Relaxed structures: SnSi5Ge6

The amount of Al in SnSi5Ge6 was varied, by putting it in place of one Si atom (site 3 of 3) in cells of 24 and 12 atoms. In each cell the atoms and the lattice relaxed.

SnSi5Ge6 (P-4m2), relaxed in PBE (VASP):
{"group": "P-4m2", "cell": {"a": 4.025, "c": 17.099}, "sites": [["Ge", "2g", 0, 0.5, 0.0807], ["Ge", "2g", 0, 0.5, 0.4026], ["Ge", "2g", 0, 0.5, 0.7579], ["Si", "1a", 0, 0, 0], ["Si", "2e", 0, 0, 0.323], ["Si", "2f", 0.5, 0.5, 0.1614], ["Sn", "1c", 0.5, 0.5, 0.5]]}

Al substituting for Si (site 3 of 3) in SnSi5Ge6 (P-4m2), 10% Al, relaxed in PBE (VASP):
24
Lattice="-4.0183 4.0217 0 -4.0183 -4.0217 0 4.0183 0 17.3007" pbc="T T T"
Si -4.018 0 0.014
Ge -4.018 -2.034 1.375
Ge -4.018 2.034 1.375
Si -2.009 -2.011 2.767
Si -2.009 2.011 2.767
Ge -5.999 0 4.145
Ge -2.037 0 4.145
Si -4.018 0 5.574
Al 0 0 5.572
Ge -4.018 -1.977 6.96
Ge -4.018 1.977 6.96
Sn -2.009 -2.011 8.654
Sn -2.009 2.011 8.654
Ge -1.991 0 10.375
Ge 1.991 0 10.375
Si -4.018 0 11.722
Si 0 0 11.758
Ge 0 -2.021 13.139
Ge 0 2.021 13.139
Si -2.009 -2.011 14.523
Si -2.009 2.011 14.523
Ge -1.998 0 15.909
Ge 1.998 0 15.909
Si -4.018 0 17.273

Al substituting for Si (site 3 of 3) in SnSi5Ge6 (P-4m2), 20% Al, relaxed in PBE (VASP):
12
Lattice="3.9805 0 0 0 4.0209 0 0 0 17.6224" pbc="T T T"
Ge 0 2.01 1.328
Si 1.99 2.01 2.74
Ge 1.99 0 4.106
Al 0 0 5.668
Ge 0 2.01 7.18
Sn 1.99 2.01 8.919
Ge 1.99 0 10.634
Si 0 0 12.013
Ge 0 2.01 13.405
Si 1.99 2.01 14.798
Ge 1.99 0 16.179
Si 0 0 17.574
